Relaxed structures: TiWO5

In TiWO5, every Ti atom was replaced by V, Sn or Hf. Each began in the structure of TiWO5, and the atoms and the lattice relaxed within its symmetry.

SnWO5 (Amm2), unstable to distortion according to a learned potential, relaxed in PBEsol:
{"group": "Amm2", "cell": {"a": 3.809, "b": 3.793, "c": 13.549}, "sites": [["O", "2a", 0, 0, 0.0127], ["O", "2a", 0, 0, 0.2961], ["O", "2a", 0, 0, 0.667], ["O", "2b", 0.5, 0, 0.1499], ["O", "2b", 0.5, 0, 0.8751], ["Sn", "2a", 0, 0, 0.8556], ["W", "2a", 0, 0, 0.1436]]}

HfWO5 (Amm2), unstable to distortion according to a learned potential, relaxed in PBEsol:
{"group": "Amm2", "cell": {"a": 3.835, "b": 3.834, "c": 13.371}, "sites": [["Hf", "2a", 0, 0, 0.8505], ["O", "2a", 0, 0, 0.0118], ["O", "2a", 0, 0, 0.2962], ["O", "2a", 0, 0, 0.6698], ["O", "2b", 0.5, 0, 0.1501], ["O", "2b", 0.5, 0, 0.8777], ["W", "2a", 0, 0, 0.1439]]}

HfWO5 (Amm2), held on the lattice of TiWO5, relaxed in PBEsol:
{"group": "Amm2", "cell": {"a": 3.753, "b": 3.79, "c": 12.669}, "sites": [["Hf", "2a", 0, 0, 0.138], ["O", "2a", 0, 0, 0.3312], ["O", "2a", 0, 0, 0.6902], ["O", "2a", 0, 0, 0.9849], ["O", "2b", 0.5, 0, 0.1709], ["O", "2b", 0.5, 0, 0.8418], ["W", "2a", 0, 0, 0.8431]]}
